Crystal record: TiCo6Al5 (Cmmm)

The starting structure is a calculated one from the Alexandria database (agm006068345).

Structure relaxed by r2SCAN in our DFT code. Also run on that structure: the hybrid HSE06 (our DFT code). Relaxed separately: PBEsol (our DFT code) and the machine-learned potential MACE-MPA-0.

Computing times, on virtual CPUs of a shared AMD EPYC server
Method | k-points | One run
r2SCAN (our DFT code) | 8×8×6 | 1.7 min on 1 CPU
r2SCAN (VASP) | 8×8×6 | not given
PBEsol (our DFT code) | 8×8×6 | 74 s on 1 CPU
r2SCAN (our DFT code, second run) | 8×8×6 | 71 s on 1 CPU
HSE06 (our DFT code) | 8×8×6 | 80 s on 8 CPUs
HSE12 (our DFT code) | 8×8×6 | 88 s on 8 CPUs
MACE-MPA-0 | n/a | under 1 s on 1 CPU
One run is the wall time to compute the 12-atom cell from scratch, at fixed geometry with those k-points, plus any analysis of its bands, orbitals and charges, which differs between methods.

The properties listed below are for a state with no moment on Co. HSE06 tends to make a metal's bands too wide and its moments too large, so a GGA is often nearer to measurement. The density of states is a broadened average over interpolated bands, and can be 20% or more from the value at the Fermi level itself.

The crystal is orthorhombic (Cmmm). Its primitive cell in POSCAR format:
TiCo6Al5
1.0
2.0087 -6.0283 0
2.0087 6.0283 0
0 0 5.706
Al Ti Co
5 1 6
Direct
0 0 0.5
0.6681 0.3319 0
0.3319 0.6681 0
0.6661 0.3339 0.5
0.3339 0.6661 0.5
0 0 0
0.5 0.5 0.251
0.5 0.5 0.749
0.8332 0.1668 0.2515
0.1668 0.8332 0.7485
0.1668 0.8332 0.2515
0.8332 0.1668 0.7485

At 0 K, PBEsol finds no imaginary vibration at the zone centre.

Property | r2SCAN | HSE06 | PBEsol | MACE-MPA-0
Formation energy (eV/atom) | −0.533 | n/a | −0.618 | −0.601
Volume per atom (Å³) | 11.52 | n/a | 11.47 | 11.87
Bulk modulus (GPa) | n/a | n/a | 196 | 190
Density of states within 0.4 eV of E_F (states/eV per atom) | 0.59 | 0.41 | 0.61 | n/a
Shear modulus (GPa) | n/a | n/a | 97 | 106
Debye temperature from elasticity (K) | n/a | n/a | 569 | 597

It has no band gap in r2SCAN, and the states at the Fermi level are mainly Co d. It has none in HSE06 or HSE12 either. The force field EAM disagrees on the volume per atom, giving 13.33 Å³.